Relaxed structures: Cu2HgSnS4

One point defect at a time was put into Cu2HgSnS4: Sn vacancy; S-on-Sn antisite. The perfect cell has 32 atoms. Its lattice was held, and the atoms relaxed.

Cu2HgSnS4 (I-42m), relaxed in PBE (GPAW):
{"group": "I-42m", "cell": {"a": 5.653, "c": 11.064}, "sites": [["Cu", "4d", 0, 0.5, 0.25], ["Hg", "2a", 0, 0, 0], ["S", "8i", 0.2399, 0.2399, 0.6413], ["Sn", "2b", 0, 0, 0.5]]}

A neutral Sn vacancy in Cu2HgSnS4 (I-42m), 32-atom cell, spin-polarized, relaxed in PBE (GPAW):
{"group": "I-4m2", "cell": {"a": 7.995, "c": 22.129}, "sites": [["Cu", "16j", 0.2407, 0.2503, 0.1205], ["Hg", "4e", 0, 0, 0.2497], ["Hg", "4f", 0, 0.5, 0.018], ["S", "8i", 0, 0.2225, 0.0677], ["S", "8i", 0, 0.2455, 0.5681], ["S", "8i", 0, 0.2591, 0.322], ["S", "8i", 0, 0.2601, 0.8214], ["Sn", "2b", 0, 0, 0.5], ["Sn", "2c", 0, 0.5, 0.25], ["Sn", "2d", 0, 0.5, 0.75]]}

A neutral S-on-Sn antisite in Cu2HgSnS4 (I-42m), 32-atom cell, relaxed in PBE (GPAW):
32
Lattice="5.6531 -5.6531 0 5.6531 5.6531 0 -5.6531 0 11.0643" pbc="T T T"
Sn 8.47 -2.822 0.011
Hg 5.622 0.061 0.004
Sn 8.434 2.832 0.011
Hg 5.622 5.602 0.018
S 4.203 -4.149 1.543
S 7.154 -1.383 1.538
S 1.493 -1.436 1.614
S 4.253 1.594 1.607
Cu 2.915 0.058 2.734
Cu 5.71 -2.797 2.762
Cu 8.456 0.11 2.786
Cu 5.596 3.027 2.93
S 1.402 1.377 3.782
S 4.314 -1.362 3.964
S 6.969 1.437 4.01
S 4.214 4.503 4.146
S -0.287 0.005 5.543
Sn 5.651 0.005 5.543
Hg 2.663 2.6 5.514
Hg 2.663 -2.59 5.572
S -1.439 1.16 6.94
S 4.314 1.371 7.122
S 1.316 4.226 7.077
S 1.402 -1.367 7.304
Cu -0.057 2.636 8.156
Cu 0.057 -2.846 8.324
Cu -2.85 -0.1 8.3
Cu 2.915 -0.048 8.352
S 1.501 -4.26 9.548
S 4.253 -1.584 9.479
S -1.45 -1.495 9.543
S 1.493 1.446 9.472
